Trigonal Ga3Y4BN8 from first principles

Ga3Y4BN8 was built from Ga3Al4BN8 (P3m1; itself made from GaN by substitution) by replacing Al by Y.

How was it computed?
r2SCAN: meta-GGA DFT (VASP), gave the structure
HSE06: hybrid DFT (VASP), at the r2SCAN geometry
PBEsol: plane-wave DFT (VASP), relaxed for itself

Computing times, on virtual CPUs of a shared Intel Xeon server
Method | k-points | One run
r2SCAN (VASP) | 11×11×2 | 2.4 min on 8 CPUs
PBEsol (VASP) | 11×11×2 | 3.6 min on 4 CPUs
HSE06 (VASP) | 6×6×1 | 22 min on 16 CPUs
One run is the wall time to compute the 16-atom cell from scratch, at fixed geometry with those k-points, plus any analysis of its bands, orbitals and charges, which differs between methods.

A machine-learned potential finds that this structure, once disturbed, distorts and gains at least 168 meV per atom.

Where are the atoms?
The crystal is trigonal (P3m1). Its primitive cell in POSCAR format:
Ga3Y4BN8
1.0
3.4922 0 0
-1.7461 3.0244 0
0 0 21.5903
B N Y Ga
1 8 4 3
Direct
0.3333 0.6667 0.5219
0.6667 0.3333 0.246
0.3333 0.6667 0.0987
0.6667 0.3333 0.504
0.3333 0.6667 0.3601
0.6667 0.3333 0.6965
0.3333 0.6667 0.5877
0.6667 0.3333 0.9527
0.3333 0.6667 0.8099
0.6667 0.3333 0.1389
0.6667 0.3333 0.397
0.6667 0.3333 0.8464
0.3333 0.6667 0.9925
0.3333 0.6667 0.2714
0.6667 0.3333 0.6053
0.3333 0.6667 0.7209

What does the calculation predict?
Band gap (eV): r2SCAN gives 0.60, HSE06 gives 1.31, PBEsol gives 0.45
Formation energy (eV/atom): r2SCAN gives −0.904, PBEsol gives −0.828
Volume per atom (Å³): r2SCAN gives 14.25, PBEsol gives 13.99
Harmonic-mean electron mass (m_e): r2SCAN gives 0.177

In r2SCAN the gap is indirect; the valence edge is mainly N p.

What is known of its stability?
At 0 K, the machine-learned potential PET-OMat-S finds it unstable, with imaginary vibration at the zone centre (down to 327i cm⁻¹).